Relaxed structures: La3ZnIn2

In La3ZnIn2, a fraction x of the Zn atoms was replaced by Ga. Every composition used one cell of 12 atoms with 2 of these sites, and the atoms and the lattice relaxed.

La3ZnIn2 (P4/mmm), relaxed in r2SCAN (our DFT code):
{"group": "P4/mmm", "cell": {"a": 3.846, "c": 11.94}, "sites": [["In", "2h", 0.5, 0.5, 0.1774], ["La", "1a", 0, 0, 0], ["La", "2g", 0, 0, 0.3518], ["Zn", "1d", 0.5, 0.5, 0.5]]}

La3ZnIn2 (P4/mmm), relaxed in PBEsol (our DFT code):
{"group": "P4/mmm", "cell": {"a": 3.767, "c": 11.822}, "sites": [["In", "2h", 0.5, 0.5, 0.1776], ["La", "1a", 0, 0, 0], ["La", "2g", 0, 0, 0.352], ["Zn", "1d", 0.5, 0.5, 0.5]]}

La3ZnIn2 (P4/mmm), relaxed in BEEF-vdW (VASP):
{"group": "P4/mmm", "cell": {"a": 3.863, "c": 12.067}, "sites": [["In", "2h", 0.5, 0.5, 0.1767], ["La", "1a", 0, 0, 0], ["La", "2g", 0, 0, 0.3503], ["Zn", "1d", 0.5, 0.5, 0.5]]}

La3ZnIn2 (P4/mmm), relaxed in r2SCAN+D3(BJ)+SOC (our DFT code):
{"group": "P4/mmm", "cell": {"a": 3.818, "c": 11.864}, "sites": [["In", "2h", 0.5, 0.5, 0.1776], ["La", "1a", 0, 0, 0], ["La", "2g", 0, 0, 0.352], ["Zn", "1d", 0.5, 0.5, 0.5]]}

La6ZnGaIn4 (I4/mmm), relaxed in PBEsol (our DFT code):
{"group": "I4/mmm", "cell": {"a": 5.369, "c": 23.395}, "sites": [["Ga", "2b", 0, 0, 0.5], ["In", "4e", 0, 0, 0.1618], ["In", "4e", 0, 0, 0.3373], ["La", "4d", 0, 0.5, 0.25], ["La", "8g", 0, 0.5, 0.0752], ["Zn", "2a", 0, 0, 0]]}

La6ZnGaIn4 (I4/mmm), relaxed in BEEF-vdW (VASP):
{"group": "I4/mmm", "cell": {"a": 5.489, "c": 23.927}, "sites": [["Ga", "2b", 0, 0, 0.5], ["In", "4e", 0, 0, 0.1621], ["In", "4e", 0, 0, 0.3372], ["La", "4d", 0, 0.5, 0.25], ["La", "8g", 0, 0.5, 0.0755], ["Zn", "2a", 0, 0, 0]]}

La6ZnGaIn4 (I4/mmm), relaxed in r2SCAN+D3(BJ)+SOC (our DFT code):
{"group": "I4/mmm", "cell": {"a": 5.422, "c": 23.618}, "sites": [["Ga", "2b", 0, 0, 0.5], ["In", "4e", 0, 0, 0.1619], ["In", "4e", 0, 0, 0.3371], ["La", "4d", 0, 0.5, 0.25], ["La", "8g", 0, 0.5, 0.0755], ["Zn", "2a", 0, 0, 0]]}

La6ZnGaIn4 (I4/mmm), relaxed in HSE06 (our DFT code):
{"group": "I4/mmm", "cell": {"a": 5.477, "c": 23.662}, "sites": [["Ga", "2b", 0, 0, 0.5], ["In", "4e", 0, 0, 0.1622], ["In", "4e", 0, 0, 0.337], ["La", "4d", 0, 0.5, 0.25], ["La", "8g", 0, 0.5, 0.0766], ["Zn", "2a", 0, 0, 0]]}

La3GaIn2 (P4/mmm), relaxed in r2SCAN (our DFT code):
{"group": "P4/mmm", "cell": {"a": 3.869, "c": 11.853}, "sites": [["Ga", "1d", 0.5, 0.5, 0.5], ["In", "2h", 0.5, 0.5, 0.172], ["La", "1a", 0, 0, 0], ["La", "2g", 0, 0, 0.3458]]}

La3GaIn2 (P4/mmm), relaxed in PBEsol (our DFT code):
{"group": "P4/mmm", "cell": {"a": 3.805, "c": 11.679}, "sites": [["Ga", "1d", 0.5, 0.5, 0.5], ["In", "2h", 0.5, 0.5, 0.1725], ["La", "1a", 0, 0, 0], ["La", "2g", 0, 0, 0.3464]]}

La3GaIn2 (P4/mmm), relaxed in BEEF-vdW (VASP):
{"group": "P4/mmm", "cell": {"a": 3.894, "c": 11.904}, "sites": [["Ga", "1d", 0.5, 0.5, 0.5], ["In", "2h", 0.5, 0.5, 0.1722], ["La", "1a", 0, 0, 0], ["La", "2g", 0, 0, 0.3459]]}

La3GaIn2 (P4/mmm), relaxed in HSE06 (our DFT code):
{"group": "P4/mmm", "cell": {"a": 3.867, "c": 11.836}, "sites": [["Ga", "1d", 0.5, 0.5, 0.5], ["In", "2h", 0.5, 0.5, 0.1714], ["La", "1a", 0, 0, 0], ["La", "2g", 0, 0, 0.3442]]}
